Relaxed structures: Y4Zr3O12

In Y4Zr3O12, a fraction x of the Zr atoms was replaced by Hf. Every composition used one cell of 19 atoms with 3 of these sites, and the atoms and the lattice relaxed.

Y4Zr3O12 (P-1), relaxed in r2SCAN (VASP):
{"group": "P-1", "cell": {"a": 6.323, "b": 6.372, "c": 6.551, "alpha": 99.86, "beta": 98.5, "gamma": 99.61}, "sites": [["O", "2i", 0.0227, 0.6787, 0.8827], ["O", "2i", 0.0788, 0.9128, 0.3047], ["O", "2i", 0.1715, 0.4301, 0.5746], ["O", "2i", 0.3139, 0.0664, 0.9407], ["O", "2i", 0.4113, 0.8115, 0.5656], ["O", "2i", 0.4137, 0.5834, 0.1794], ["Y", "2i", 0.3028, 0.1346, 0.6095], ["Y", "2i", 0.3874, 0.6996, 0.8659], ["Zr", "1a", 0, 0, 0], ["Zr", "2i", 0.1515, 0.6026, 0.3298]]}

Y4Zr3O12 (P-1), relaxed in PBEsol (VASP):
{"group": "P-1", "cell": {"a": 6.284, "b": 6.338, "c": 6.508, "alpha": 99.81, "beta": 98.52, "gamma": 99.64}, "sites": [["O", "2i", 0.0234, 0.6781, 0.8848], ["O", "2i", 0.0778, 0.9141, 0.306], ["O", "2i", 0.1718, 0.431, 0.5752], ["O", "2i", 0.3148, 0.0658, 0.9403], ["O", "2i", 0.4115, 0.812, 0.5651], ["O", "2i", 0.415, 0.5832, 0.1794], ["Y", "2i", 0.3031, 0.1349, 0.6105], ["Y", "2i", 0.3863, 0.6993, 0.8658], ["Zr", "1a", 0, 0, 0], ["Zr", "2i", 0.1513, 0.604, 0.3296]]}

Y4HfZr2O12 (P-1), relaxed in PBEsol (VASP):
{"group": "P-1", "cell": {"a": 6.281, "b": 6.327, "c": 6.485, "alpha": 99.7, "beta": 98.49, "gamma": 99.64}, "sites": [["Hf", "1a", 0, 0, 0], ["O", "2i", 0.0221, 0.68, 0.8856], ["O", "2i", 0.078, 0.9161, 0.3035], ["O", "2i", 0.1714, 0.431, 0.5757], ["O", "2i", 0.3134, 0.0659, 0.9422], ["O", "2i", 0.4102, 0.812, 0.5642], ["O", "2i", 0.4154, 0.5832, 0.1795], ["Y", "2i", 0.303, 0.1351, 0.6106], ["Y", "2i", 0.3862, 0.7001, 0.8661], ["Zr", "2i", 0.1506, 0.604, 0.3281]]}

Y4Hf2ZrO12 (P1), relaxed in PBEsol (VASP):
19
Lattice="6.2654 -0.0047 0.0049 -1.0592 6.2258 0.0017 -0.9521 -1.2833 6.2935" pbc="T T T"
Hf 0.003 0.005 0.007
O 3.256 5.742 0.377
O 5.691 1.855 0.736
Y 3.402 1.698 0.848
O 1.798 3.399 1.141
O -0.757 5.288 1.9
Hf -0.007 3.329 2.09
Y 3.078 4.879 2.455
O 3.078 0.611 2.744
O 4.2 2.998 2.669
O 0.075 1.94 3.611
O 1.164 4.319 3.555
Y 1.169 0.05 3.846
Zr 4.26 1.601 4.228
O 5.024 -0.373 4.391
O 2.437 1.538 5.17
O -1.432 3.114 5.542
Y 0.849 3.244 5.461
O 1.001 -0.798 5.932

Y4Hf3O12 (P-1), relaxed in PBEsol (VASP):
{"group": "P-1", "cell": {"a": 6.25, "b": 6.304, "c": 6.501, "alpha": 99.86, "beta": 98.26, "gamma": 99.75}, "sites": [["Hf", "1a", 0, 0, 0], ["Hf", "2i", 0.1518, 0.6031, 0.3325], ["O", "2i", 0.018, 0.679, 0.879], ["O", "2i", 0.0791, 0.9112, 0.3012], ["O", "2i", 0.1695, 0.4296, 0.5746], ["O", "2i", 0.3141, 0.0654, 0.9411], ["O", "2i", 0.409, 0.81, 0.5644], ["O", "2i", 0.4135, 0.5835, 0.1804], ["Y", "2i", 0.3026, 0.1345, 0.6108], ["Y", "2i", 0.3852, 0.6992, 0.867]]}
